Relaxed structures: MgZrPtAg

In MgZrPtAg, one Zr atom in 8 was replaced by Ti, Hf or Ta. All runs used one cell of 32 atoms, in which the atoms and the lattice relaxed.

MgZrPtAg (F-43m), relaxed in PBEsol:
{"group": "F-43m", "cell": {"a": 6.557}, "sites": [["Ag", "4c", 0.25, 0.25, 0.25], ["Mg", "4a", 0, 0, 0], ["Pt", "4d", 0.25, 0.25, 0.75], ["Zr", "4b", 0, 0, 0.5]]}

Ti substituting for Zr in MgZrPtAg (F-43m), 1 in 8, relaxed in r2SCAN:
{"group": "F-43m", "cell": {"a": 13.151}, "sites": [["Ag", "16e", 0.1247, 0.1247, 0.3753], ["Ag", "16e", 0.1302, 0.1302, 0.8698], ["Mg", "4a", 0, 0, 0], ["Mg", "4b", 0, 0, 0.5], ["Mg", "24g", 0.0005, 0.25, 0.75], ["Pt", "16e", 0.1249, 0.1249, 0.1249], ["Pt", "16e", 0.1279, 0.1279, 0.6279], ["Ti", "4d", 0.25, 0.25, 0.75], ["Zr", "4c", 0.25, 0.25, 0.25], ["Zr", "24f", 0, 0, 0.2488]]}

Ti substituting for Zr in MgZrPtAg (F-43m), 1 in 8, relaxed in PBEsol:
{"group": "F-43m", "cell": {"a": 13.066}, "sites": [["Ag", "16e", 0.1247, 0.1247, 0.3753], ["Ag", "16e", 0.1299, 0.1299, 0.8701], ["Mg", "4a", 0, 0, 0], ["Mg", "4b", 0, 0, 0.5], ["Mg", "24g", 0.0003, 0.25, 0.75], ["Pt", "16e", 0.1249, 0.1249, 0.1249], ["Pt", "16e", 0.1279, 0.1279, 0.6279], ["Ti", "4d", 0.25, 0.25, 0.75], ["Zr", "4c", 0.25, 0.25, 0.25], ["Zr", "24f", 0, 0, 0.249]]}

Hf substituting for Zr in MgZrPtAg (F-43m), 1 in 8, relaxed in r2SCAN:
{"group": "F-43m", "cell": {"a": 13.192}, "sites": [["Ag", "16e", 0.1248, 0.1248, 0.3752], ["Ag", "16e", 0.1261, 0.1261, 0.8739], ["Hf", "4d", 0.25, 0.25, 0.75], ["Mg", "4a", 0, 0, 0], ["Mg", "4b", 0, 0, 0.5], ["Mg", "24g", 0.0002, 0.25, 0.25], ["Pt", "16e", 0.1248, 0.1248, 0.1248], ["Pt", "16e", 0.1263, 0.1263, 0.6263], ["Zr", "4c", 0.25, 0.25, 0.25], ["Zr", "24f", 0, 0, 0.2497]]}

Hf substituting for Zr in MgZrPtAg (F-43m), 1 in 8, relaxed in PBEsol:
{"group": "F-43m", "cell": {"a": 13.107}, "sites": [["Ag", "16e", 0.1248, 0.1248, 0.3752], ["Ag", "16e", 0.1259, 0.1259, 0.8741], ["Hf", "4d", 0.25, 0.25, 0.75], ["Mg", "4a", 0, 0, 0], ["Mg", "4b", 0, 0, 0.5], ["Mg", "24g", 0.0003, 0.25, 0.25], ["Pt", "16e", 0.1248, 0.1248, 0.1248], ["Pt", "16e", 0.1261, 0.1261, 0.6261], ["Zr", "4c", 0.25, 0.25, 0.25], ["Zr", "24f", 0, 0, 0.2498]]}

Ta substituting for Zr in MgZrPtAg (F-43m), 1 in 8, relaxed in r2SCAN:
{"group": "F-43m", "cell": {"a": 13.168}, "sites": [["Ag", "16e", 0.1248, 0.1248, 0.3752], ["Ag", "16e", 0.1273, 0.1273, 0.8727], ["Mg", "4a", 0, 0, 0], ["Mg", "4b", 0, 0, 0.5], ["Mg", "24g", 0.0002, 0.25, 0.25], ["Pt", "16e", 0.1253, 0.1253, 0.1253], ["Pt", "16e", 0.1311, 0.1311, 0.6311], ["Ta", "4d", 0.25, 0.25, 0.75], ["Zr", "4c", 0.25, 0.25, 0.25], ["Zr", "24f", 0, 0, 0.2498]]}

Ta substituting for Zr in MgZrPtAg (F-43m), 1 in 8, relaxed in PBEsol:
{"group": "F-43m", "cell": {"a": 13.084}, "sites": [["Ag", "16e", 0.1248, 0.1248, 0.3752], ["Ag", "16e", 0.1272, 0.1272, 0.8729], ["Mg", "4a", 0, 0, 0], ["Mg", "4b", 0, 0, 0.5], ["Mg", "24g", 0.0003, 0.25, 0.25], ["Pt", "16e", 0.1253, 0.1253, 0.1253], ["Pt", "16e", 0.1306, 0.1306, 0.6306], ["Ta", "4d", 0.25, 0.25, 0.75], ["Zr", "4c", 0.25, 0.25, 0.25], ["Zr", "24f", 0, 0, 0.2499]]}
